Relaxed structures: SrGeP2O8

Biaxial strain was applied to SrGeP2O8 in the (001) plane. Positive strain is tensile. The atoms and the rest of the lattice relaxed, so that the only stress is the imposed one.

SrGeP2O8 (C2/m), relaxed in r2SCAN (VASP):
{"group": "C2/m", "cell": {"a": 7.852, "b": 5.088, "c": 7.353, "beta": 94.32}, "sites": [["Ge", "2c", 0, 0, 0.5], ["O", "4i", 0.1908, 0.5, 0.1029], ["O", "4i", 0.2318, 0, 0.5487], ["O", "8j", 0.0186, 0.2523, 0.3132], ["P", "4i", 0.1319, 0.5, 0.293], ["Sr", "2a", 0, 0, 0]]}

SrGeP2O8 (C2/m), relaxed in PBEsol (VASP):
{"group": "C2/m", "cell": {"a": 7.855, "b": 5.103, "c": 7.335, "beta": 94.07}, "sites": [["Ge", "2c", 0, 0, 0.5], ["O", "4i", 0.1929, 0.5, 0.1002], ["O", "4i", 0.2326, 0, 0.5465], ["O", "8j", 0.0181, 0.2512, 0.311], ["P", "4i", 0.1327, 0.5, 0.2919], ["Sr", "2a", 0, 0, 0]]}

SrGeP2O8 (C2/m), relaxed in vdW-DF2 (VASP):
{"group": "C2/m", "cell": {"a": 8.01, "b": 5.204, "c": 7.505, "beta": 93.97}, "sites": [["Ge", "2c", 0, 0, 0.5], ["O", "4i", 0.1935, 0.5, 0.1029], ["O", "4i", 0.2337, 0, 0.549], ["O", "8j", 0.02, 0.2533, 0.3099], ["P", "4i", 0.1335, 0.5, 0.2914], ["Sr", "2a", 0, 0, 0]]}

SrGeP2O8 (C2/m), -2.4% biaxial strain in the (001) plane, relaxed in r2SCAN (VASP):
{"group": "C2/m", "cell": {"a": 7.664, "b": 4.966, "c": 7.458, "beta": 95.01}, "sites": [["Ge", "2c", 0, 0, 0.5], ["O", "4i", 0.1885, 0.5, 0.1063], ["O", "4i", 0.2366, 0, 0.5458], ["O", "8j", 0.0116, 0.2496, 0.3115], ["P", "4i", 0.1281, 0.5, 0.293], ["Sr", "2a", 0, 0, 0]]}

SrGeP2O8 (C2/m), -2.4% biaxial strain in the (001) plane, relaxed in PBEsol (VASP):
{"group": "C2/m", "cell": {"a": 7.667, "b": 4.98, "c": 7.441, "beta": 94.81}, "sites": [["Ge", "2c", 0, 0, 0.5], ["O", "4i", 0.1901, 0.5, 0.1035], ["O", "4i", 0.2375, 0, 0.5438], ["O", "8j", 0.0109, 0.2484, 0.3094], ["P", "4i", 0.1287, 0.5, 0.2919], ["Sr", "2a", 0, 0, 0]]}

SrGeP2O8 (C2/m), -1.2% biaxial strain in the (001) plane, relaxed in r2SCAN (VASP):
{"group": "C2/m", "cell": {"a": 7.758, "b": 5.027, "c": 7.404, "beta": 94.67}, "sites": [["Ge", "2c", 0, 0, 0.5], ["O", "4i", 0.1896, 0.5, 0.1047], ["O", "4i", 0.2342, 0, 0.5471], ["O", "8j", 0.0151, 0.251, 0.3124], ["P", "4i", 0.13, 0.5, 0.2931], ["Sr", "2a", 0, 0, 0]]}

SrGeP2O8 (C2/m), -1.2% biaxial strain in the (001) plane, relaxed in PBEsol (VASP):
{"group": "C2/m", "cell": {"a": 7.761, "b": 5.041, "c": 7.387, "beta": 94.45}, "sites": [["Ge", "2c", 0, 0, 0.5], ["O", "4i", 0.1914, 0.5, 0.1019], ["O", "4i", 0.2351, 0, 0.5451], ["O", "8j", 0.0144, 0.2498, 0.3102], ["P", "4i", 0.1306, 0.5, 0.2919], ["Sr", "2a", 0, 0, 0]]}

SrGeP2O8 (C2/m), +1.2% biaxial strain in the (001) plane, relaxed in r2SCAN (VASP):
{"group": "C2/m", "cell": {"a": 7.946, "b": 5.15, "c": 7.301, "beta": 93.95}, "sites": [["Ge", "2c", 0, 0, 0.5], ["O", "4i", 0.1918, 0.5, 0.1009], ["O", "4i", 0.2294, 0, 0.5505], ["O", "8j", 0.0222, 0.2537, 0.3139], ["P", "4i", 0.1339, 0.5, 0.2927], ["Sr", "2a", 0, 0, 0]]}

SrGeP2O8 (C2/m), +1.2% biaxial strain in the (001) plane, relaxed in PBEsol (VASP):
{"group": "C2/m", "cell": {"a": 7.95, "b": 5.164, "c": 7.285, "beta": 93.68}, "sites": [["Ge", "2c", 0, 0, 0.5], ["O", "4i", 0.1943, 0.5, 0.0984], ["O", "4i", 0.2302, 0, 0.5482], ["O", "8j", 0.0217, 0.2526, 0.3117], ["P", "4i", 0.1348, 0.5, 0.2917], ["Sr", "2a", 0, 0, 0]]}

SrGeP2O8 (C2/m), +2.4% biaxial strain in the (001) plane, relaxed in r2SCAN (VASP):
{"group": "C2/m", "cell": {"a": 8.04, "b": 5.211, "c": 7.251, "beta": 93.58}, "sites": [["Ge", "2c", 0, 0, 0.5], ["O", "4i", 0.1929, 0.5, 0.0987], ["O", "4i", 0.2269, 0, 0.5526], ["O", "8j", 0.0258, 0.2551, 0.3146], ["P", "4i", 0.136, 0.5, 0.2923], ["Sr", "2a", 0, 0, 0]]}

SrGeP2O8 (C2/m), +2.4% biaxial strain in the (001) plane, relaxed in PBEsol (VASP):
{"group": "C2/m", "cell": {"a": 8.044, "b": 5.225, "c": 7.236, "beta": 93.27}, "sites": [["Ge", "2c", 0, 0, 0.5], ["O", "4i", 0.1957, 0.5, 0.0963], ["O", "4i", 0.2277, 0, 0.5501], ["O", "8j", 0.0254, 0.254, 0.3123], ["P", "4i", 0.1369, 0.5, 0.2913], ["Sr", "2a", 0, 0, 0]]}

SrGeP2O8 (C2/m), +2.4% biaxial strain in the (001) plane, relaxed in vdW-DF2 (VASP):
{"group": "C2/m", "cell": {"a": 8.203, "b": 5.329, "c": 7.398, "beta": 93.28}, "sites": [["Ge", "2c", 0, 0, 0.5], ["O", "4i", 0.1965, 0.5, 0.0993], ["O", "4i", 0.2296, 0, 0.5514], ["O", "8j", 0.0264, 0.2562, 0.3106], ["P", "4i", 0.1375, 0.5, 0.2909], ["Sr", "2a", 0, 0, 0]]}

SrGeP2O8 (C2/m), +2.4% biaxial strain in the (001) plane, other dimensions held, relaxed in r2SCAN (VASP):
{"group": "C2/m", "cell": {"a": 8.04, "b": 5.211, "c": 7.354, "beta": 94.41}, "sites": [["Ge", "2c", 0, 0, 0.5], ["O", "4i", 0.1904, 0.5, 0.1029], ["O", "4i", 0.227, 0, 0.5524], ["O", "8j", 0.0246, 0.2548, 0.3155], ["P", "4i", 0.1344, 0.5, 0.2937], ["Sr", "2a", 0, 0, 0]]}

SrGeP2O8 (C2/m), +2.4% biaxial strain in the (001) plane, other dimensions held, relaxed in PBEsol (VASP):
{"group": "C2/m", "cell": {"a": 8.044, "b": 5.225, "c": 7.336, "beta": 94.17}, "sites": [["Ge", "2c", 0, 0, 0.5], ["O", "4i", 0.1932, 0.5, 0.1004], ["O", "4i", 0.2277, 0, 0.55], ["O", "8j", 0.0242, 0.2537, 0.3131], ["P", "4i", 0.1353, 0.5, 0.2925], ["Sr", "2a", 0, 0, 0]]}
